Relaxed structures: WMoGe2Si2

In WMoGe2Si2, every Mo atom was replaced by Nb or Ta. Each began in the structure of WMoGe2Si2, and the atoms and the lattice relaxed within its symmetry.

WMoGe2Si2 (P4mm), relaxed in PBE (VASP):
{"group": "P4mm", "cell": {"a": 3.283, "c": 8.081}, "sites": [["Ge", "1a", 0, 0, 0.3357], ["Ge", "1b", 0.5, 0.5, 0.8339], ["Mo", "1b", 0.5, 0.5, 0.5038], ["Si", "1a", 0, 0, 0.661], ["Si", "1b", 0.5, 0.5, 0.1618], ["W", "1a", 0, 0, 0.0038]]}

WMoGe2Si2 (P4mm), relaxed in SCAN (VASP):
{"group": "P4mm", "cell": {"a": 3.251, "c": 7.985}, "sites": [["Ge", "1a", 0, 0, 0.3359], ["Ge", "1b", 0.5, 0.5, 0.8354], ["Mo", "1b", 0.5, 0.5, 0.5037], ["Si", "1a", 0, 0, 0.6613], ["Si", "1b", 0.5, 0.5, 0.1606], ["W", "1a", 0, 0, 0.0032]]}

WNbGe2Si2 (P4mm), relaxed in SCAN (VASP):
{"group": "P4mm", "cell": {"a": 3.286, "c": 8.169}, "sites": [["Ge", "1a", 0, 0, 0.3302], ["Ge", "1b", 0.5, 0.5, 0.8382], ["Nb", "1b", 0.5, 0.5, 0.5032], ["Si", "1a", 0, 0, 0.6674], ["Si", "1b", 0.5, 0.5, 0.1579], ["W", "1a", 0, 0, 0.003]]}

WTaGe2Si2 (P4mm), relaxed in PBE (VASP):
{"group": "P4mm", "cell": {"a": 3.313, "c": 8.231}, "sites": [["Ge", "1a", 0, 0, 0.3307], ["Ge", "1b", 0.5, 0.5, 0.8363], ["Si", "1a", 0, 0, 0.6664], ["Si", "1b", 0.5, 0.5, 0.1596], ["Ta", "1b", 0.5, 0.5, 0.5034], ["W", "1a", 0, 0, 0.0035]]}

WTaGe2Si2 (P4mm), relaxed in SCAN (VASP):
{"group": "P4mm", "cell": {"a": 3.278, "c": 8.128}, "sites": [["Ge", "1a", 0, 0, 0.3313], ["Ge", "1b", 0.5, 0.5, 0.8378], ["Si", "1a", 0, 0, 0.6657], ["Si", "1b", 0.5, 0.5, 0.1592], ["Ta", "1b", 0.5, 0.5, 0.5029], ["W", "1a", 0, 0, 0.0032]]}
